Relaxed structures: MoWO6

One point defect at a time was put into MoWO6: Mo vacancy; W vacancy; O interstitial. The perfect cell has 32 atoms. Its lattice was held, and the atoms relaxed.

A neutral Mo vacancy in MoWO6 (P4mm), 32-atom cell, spin-polarized, relaxed in PBE:
{"group": "I4mm", "cell": {"a": 10.627, "c": 8.212}, "sites": [["Mo", "2a", 0, 0, 0.2919], ["Mo", "4b", 0, 0.5, 0.2943], ["O", "2a", 0, 0, 0.4958], ["O", "2a", 0, 0, 0.8916], ["O", "4b", 0, 0.5, 0.0022], ["O", "8c", 0.1227, 0.1227, 0.233], ["O", "8c", 0.1311, 0.1311, 0.7799], ["O", "8c", 0.2354, 0.2354, 0.5015], ["O", "16e", 0.1221, 0.3742, 0.2523], ["W", "8c", 0.2447, 0.2447, 0.7154]]}

A neutral O interstitial in MoWO6 (P4mm), 32-atom cell, spin-polarized, relaxed in PBE:
{"group": "Imm2", "cell": {"a": 10.627, "b": 10.627, "c": 8.212}, "sites": [["Mo", "4c", 0.2295, 0.5, 0.2923], ["Mo", "4c", 0.2305, 0.5, 0.7891], ["O", "2a", 0, 0, 0.4978], ["O", "4c", 0.2357, 0.5, 0.5008], ["O", "4c", 0.2422, 0.5, 0.9979], ["O", "4d", 0, 0.2391, 0.5003], ["O", "4d", 0, 0.2426, 0.9963], ["O", "8e", 0.1203, 0.3727, 0.2526], ["O", "8e", 0.1205, 0.3726, 0.7539], ["O", "8e", 0.1299, 0.1225, 0.2411], ["O", "8e", 0.1304, 0.1227, 0.7532], ["W", "4d", 0, 0.2298, 0.7141], ["W", "4d", 0, 0.2313, 0.2087]]}
